Crystal record: BeCd3S2Se2 (R3m)

This crystal was derived from BeZn3S2Se2 (R3m; itself made from BeZn3S4 by substitution) by replacing Zn by Cd.

Method
Structure relaxed by PBEsol in the program VASP. Also run on that structure: G0W0@r2SCAN (VASP). Relaxed separately: the machine-learned potential PET-MAD-S 1.6+D3(BJ).

Computing times, on virtual CPUs of a shared Intel Xeon server
Method | k-points | One run
PBEsol (VASP) | 7×7×7 | 2.5 min on 1 CPU
r2SCAN (VASP) | 7×7×7 | 2.3 min on 6 CPUs
TPSSh (VASP) | 4×4×4 | 3.3 min on 16 CPUs
HSE06 (VASP) | 4×4×4 | 4.1 min on 16 CPUs
G0W0@r2SCAN (VASP) | 4×4×4 | 73 min on 16 CPUs
evGW@r2SCAN (VASP) | 3×3×3 | 76 min on 16 CPUs
PET-MAD-S 1.6+D3(BJ) | n/a | under 1 s on 1 CPU
One run is the wall time to compute the 8-atom cell from scratch, at fixed geometry with those k-points, plus any analysis of its bands, orbitals and charges, which differs between methods.

The G0W0@r2SCAN gap is rough, as its basis and k-mesh aren't fully converged. The formation energy's elemental references include the S8 molecule.

Structure
The crystal is trigonal (R3m). Its primitive cell in JSON:
{"lattice_angstrom": [[2.0171, 3.4937, 0.0], [-2.0171, 3.4937, 0.0], [0.0, -2.3291, 13.3945]], "species": ["Be", "S", "S", "Cd", "Cd", "Cd", "Se", "Se"], "fractional": [[0.7459, 0.7459, 0.2377], [0.9428, 0.9428, 0.8284], [0.6947, 0.6947, 0.0841], [0.005, 0.005, 0.0149], [0.2526, 0.2526, 0.7579], [0.493, 0.493, 0.4791], [0.1879, 0.1879, 0.5636], [0.4281, 0.4281, 0.2842]]}

Properties
Property | PBEsol | G0W0@r2SCAN | PET-MAD-S 1.6+D3(BJ)
Band gap (eV) | 0.81 | 2.05 | n/a
Formation energy (eV/atom) | −0.601 | n/a | −0.801
Volume per atom (Å³) | 23.60 | n/a | 23.67
Bulk modulus (GPa) | 60 | n/a | 60

In PBEsol the gap is direct; the valence edge is mainly Se p; the conduction edge is mainly Cd s and S s. evGW@r2SCAN tends to overestimate gaps. The self-consistent evGW@r2SCAN in the program VASP gives a band gap of 2.30 eV.

Stability
At 0 K, PBEsol finds no imaginary vibration at the zone centre.